Relaxed structures: SiC

In SiC, one C atom in 24 was replaced by P, As or Sb. All runs used one cell of 48 atoms, in which the atoms and the lattice relaxed.

As substituting for C in SiC (P63mc), 1 in 24, spin-polarized, relaxed in r2SCAN (VASP):
{"group": "R3", "cell": {"a": 10.741, "c": 15.33}, "sites": [["As", "3a", 0, 0, 0.3325], ["C", "3a", 0, 0, 0.6658], ["C", "3a", 0, 0, 0.9995], ["C", "9b", 0.0001, 0.1702, 0.5032], ["C", "9b", 0.0002, 0.1662, 0.8332], ["C", "9b", 0.0004, 0.5019, 0.3333], ["C", "9b", 0.0008, 0.6673, 0.1671], ["C", "9b", 0.0055, 0.5026, 0.6655], ["C", "9b", 0.164, 0.4971, 0.8294], ["C", "9b", 0.1696, 0.8302, 0.3342], ["Si", "3a", 0, 0, 0.1881], ["Si", "3a", 0, 0, 0.5415], ["Si", "3a", 0, 0, 0.8749], ["Si", "9b", 0.0001, 0.6662, 0.7092], ["Si", "9b", 0.0004, 0.5002, 0.5409], ["Si", "9b", 0.0014, 0.5005, 0.8767], ["Si", "9b", 0.0027, 0.1652, 0.7086], ["Si", "9b", 0.1396, 0.4729, 0.049], ["Si", "9b", 0.1668, 0.8317, 0.5431], ["Si", "9b", 0.1678, 0.0027, 0.0392]]}

As substituting for C in SiC (P63mc), 1 in 24, spin-polarized, relaxed in PBEsol (VASP):
{"group": "R3", "cell": {"a": 10.754, "c": 15.324}, "sites": [["As", "3a", 0, 0, 0.1658], ["C", "3a", 0, 0, 0.499], ["C", "3a", 0, 0, 0.8331], ["C", "9b", 0, 0.1701, 0.3369], ["C", "9b", 0.0001, 0.1662, 0.6666], ["C", "9b", 0.0005, 0.5021, 0.1667], ["C", "9b", 0.0009, 0.6674, 0.0005], ["C", "9b", 0.0056, 0.5028, 0.4988], ["C", "9b", 0.1636, 0.4967, 0.6627], ["C", "9b", 0.1695, 0.83, 0.1677], ["Si", "3a", 0, 0, 0.0205], ["Si", "3a", 0, 0, 0.3745], ["Si", "3a", 0, 0, 0.7083], ["Si", "9b", 0, 0.666, 0.5426], ["Si", "9b", 0.0003, 0.5002, 0.3741], ["Si", "9b", 0.0015, 0.5007, 0.7101], ["Si", "9b", 0.0028, 0.1651, 0.5419], ["Si", "9b", 0.1391, 0.4723, 0.8825], ["Si", "9b", 0.1666, 0.8316, 0.3764], ["Si", "9b", 0.1679, 0.0028, 0.8723]]}

Sb substituting for C in SiC (P63mc), 1 in 24, relaxed in r2SCAN (VASP):
{"group": "R3", "cell": {"a": 10.794, "c": 15.41}, "sites": [["C", "3a", 0, 0, 0.4992], ["C", "3a", 0, 0, 0.8329], ["C", "9b", 0.0002, 0.1717, 0.3384], ["C", "9b", 0.0003, 0.1659, 0.6665], ["C", "9b", 0.0006, 0.5028, 0.1666], ["C", "9b", 0.0012, 0.6677, 0.0007], ["C", "9b", 0.0082, 0.5038, 0.4983], ["C", "9b", 0.1627, 0.4956, 0.6608], ["C", "9b", 0.1709, 0.8286, 0.168], ["Sb", "3a", 0, 0, 0.1655], ["Si", "3a", 0, 0, 0.0138], ["Si", "3a", 0, 0, 0.3752], ["Si", "3a", 0, 0, 0.7083], ["Si", "9b", 0.0002, 0.666, 0.5428], ["Si", "9b", 0.0006, 0.5002, 0.3738], ["Si", "9b", 0.0017, 0.5004, 0.7107], ["Si", "9b", 0.0035, 0.1644, 0.5418], ["Si", "9b", 0.1299, 0.4632, 0.8851], ["Si", "9b", 0.1667, 0.8313, 0.377], ["Si", "9b", 0.1683, 0.0037, 0.8713]]}

Sb substituting for C in SiC (P63mc), 1 in 24, relaxed in PBEsol (VASP):
{"group": "R3", "cell": {"a": 10.795, "c": 15.411}, "sites": [["C", "3a", 0, 0, 0.6656], ["C", "3a", 0, 0, 0.9997], ["C", "9b", 0, 0.1714, 0.5053], ["C", "9b", 0.0002, 0.1659, 0.8331], ["C", "9b", 0.0008, 0.5029, 0.3333], ["C", "9b", 0.0013, 0.6678, 0.1673], ["C", "9b", 0.0082, 0.504, 0.6647], ["C", "9b", 0.1622, 0.4953, 0.8274], ["C", "9b", 0.1708, 0.8284, 0.3348], ["Sb", "3a", 0, 0, 0.3319], ["Si", "3a", 0, 0, 0.1795], ["Si", "3a", 0, 0, 0.5415], ["Si", "3a", 0, 0, 0.875], ["Si", "9b", 0.0004, 0.5001, 0.5404], ["Si", "9b", 0.001, 0.6676, 0.0429], ["Si", "9b", 0.002, 0.5006, 0.8776], ["Si", "9b", 0.0037, 0.1644, 0.7085], ["Si", "9b", 0.1291, 0.4622, 0.0522], ["Si", "9b", 0.1666, 0.8312, 0.5436], ["Si", "9b", 0.1685, 0.0038, 0.0378]]}
